Relaxed structures: InGa5N6

In InGa5N6, a fraction x of the Ga atoms was replaced by Al. Every composition used one cell of 12 atoms with 5 of these sites, and the atoms and the lattice relaxed.

InGa5N6 (Pm), relaxed in TPSS (VASP):
{"group": "Pm", "cell": {"a": 5.659, "b": 3.257, "c": 8.005, "beta": 90.06}, "sites": [["Ga", "1a", 0.0034, 0, 0], ["Ga", "1a", 0.329, 0, 0.3336], ["Ga", "1b", 0.1664, 0.5, 0.6644], ["Ga", "1b", 0.4957, 0.5, 0.01], ["Ga", "1b", 0.8377, 0.5, 0.3249], ["In", "1a", 0.666, 0, 0.669], ["N", "1a", 0.0032, 0, 0.2442], ["N", "1a", 0.3126, 0, 0.5781], ["N", "1a", 0.6652, 0, 0.9384], ["N", "1b", 0.1675, 0.5, 0.9143], ["N", "1b", 0.4978, 0.5, 0.2563], ["N", "1b", 0.8556, 0.5, 0.5667]]}

InAl2Ga3N6 (Pm), relaxed in TPSS (VASP):
{"group": "Pm", "cell": {"a": 5.596, "b": 3.223, "c": 7.909, "beta": 90.08}, "sites": [["Al", "1b", 0.1671, 0.5, 0.3362], ["Al", "1b", 0.4963, 0.5, 0.9903], ["Ga", "1a", 0.0056, 0, 0.0028], ["Ga", "1a", 0.3286, 0, 0.666], ["Ga", "1b", 0.8361, 0.5, 0.6749], ["In", "1a", 0.6639, 0, 0.3289], ["N", "1a", 0.0028, 0, 0.7567], ["N", "1a", 0.3048, 0, 0.418], ["N", "1a", 0.658, 0, 0.0559], ["N", "1b", 0.1778, 0.5, 0.0912], ["N", "1b", 0.4963, 0.5, 0.7492], ["N", "1b", 0.8625, 0.5, 0.43]]}

InAl3Ga2N6 (Pm), relaxed in PBE (VASP):
{"group": "Pm", "cell": {"a": 5.581, "b": 3.22, "c": 7.9, "beta": 90.12}, "sites": [["Al", "1b", 0.1662, 0.5, 0.3361], ["Al", "1b", 0.4966, 0.5, 0.9907], ["Al", "1b", 0.8368, 0.5, 0.674], ["Ga", "1a", 0.0035, 0, 0.9997], ["Ga", "1a", 0.3285, 0, 0.6661], ["In", "1a", 0.6668, 0, 0.3317], ["N", "1a", 0.3064, 0, 0.4171], ["N", "1a", 0.6575, 0, 0.0592], ["N", "1a", 0.9941, 0, 0.7516], ["N", "1b", 0.176, 0.5, 0.0896], ["N", "1b", 0.505, 0.5, 0.7481], ["N", "1b", 0.8627, 0.5, 0.4362]]}

InAl3Ga2N6 (Pm), relaxed in TPSS (VASP):
{"group": "Pm", "cell": {"a": 5.56, "b": 3.208, "c": 7.874, "beta": 90.15}, "sites": [["Al", "1b", 0.1665, 0.5, 0.336], ["Al", "1b", 0.4962, 0.5, 0.99], ["Al", "1b", 0.8368, 0.5, 0.6745], ["Ga", "1a", 0.0037, 0, 0.0003], ["Ga", "1a", 0.3281, 0, 0.6661], ["In", "1a", 0.6668, 0, 0.3312], ["N", "1a", 0.3055, 0, 0.4172], ["N", "1a", 0.6573, 0, 0.0578], ["N", "1a", 0.9942, 0, 0.7522], ["N", "1b", 0.1761, 0.5, 0.0898], ["N", "1b", 0.5046, 0.5, 0.7476], ["N", "1b", 0.8642, 0.5, 0.4371]]}

InAl4GaN6 (Pm), relaxed in TPSS (VASP):
{"group": "Pm", "cell": {"a": 5.534, "b": 3.189, "c": 7.836, "beta": 90.13}, "sites": [["Al", "1a", 0.0024, 0, 0.9997], ["Al", "1b", 0.166, 0.5, 0.3333], ["Al", "1b", 0.4954, 0.5, 0.9903], ["Al", "1b", 0.8379, 0.5, 0.6773], ["Ga", "1a", 0.3268, 0, 0.6659], ["In", "1a", 0.6687, 0, 0.3314], ["N", "1a", 0.3058, 0, 0.4156], ["N", "1a", 0.6651, 0, 0.0563], ["N", "1a", 0.995, 0, 0.759], ["N", "1b", 0.1665, 0.5, 0.0845], ["N", "1b", 0.5043, 0.5, 0.7473], ["N", "1b", 0.8662, 0.5, 0.4394]]}

InAl5N6 (Pm), relaxed in PBE (VASP):
{"group": "Pm", "cell": {"a": 5.523, "b": 3.181, "c": 7.822, "beta": 90.11}, "sites": [["Al", "1a", 0.004, 0, 0.9994], ["Al", "1a", 0.3279, 0, 0.6662], ["Al", "1b", 0.1665, 0.5, 0.336], ["Al", "1b", 0.4949, 0.5, 0.9881], ["Al", "1b", 0.8379, 0.5, 0.6769], ["In", "1a", 0.666, 0, 0.3308], ["N", "1a", 0.0038, 0, 0.7569], ["N", "1a", 0.3064, 0, 0.423], ["N", "1a", 0.6653, 0, 0.0557], ["N", "1b", 0.1676, 0.5, 0.0861], ["N", "1b", 0.4969, 0.5, 0.743], ["N", "1b", 0.863, 0.5, 0.4379]]}

InAl5N6 (Pm), relaxed in TPSS (VASP):
{"group": "Pm", "cell": {"a": 5.506, "b": 3.17, "c": 7.801, "beta": 90.14}, "sites": [["Al", "1a", 0.0041, 0, 0.9995], ["Al", "1a", 0.3277, 0, 0.666], ["Al", "1b", 0.1666, 0.5, 0.336], ["Al", "1b", 0.4944, 0.5, 0.9877], ["Al", "1b", 0.8378, 0.5, 0.6774], ["In", "1a", 0.6659, 0, 0.3304], ["N", "1a", 0.0041, 0, 0.7573], ["N", "1a", 0.3054, 0, 0.4232], ["N", "1a", 0.6652, 0, 0.0544], ["N", "1b", 0.1676, 0.5, 0.0864], ["N", "1b", 0.4966, 0.5, 0.7427], ["N", "1b", 0.8644, 0.5, 0.439]]}
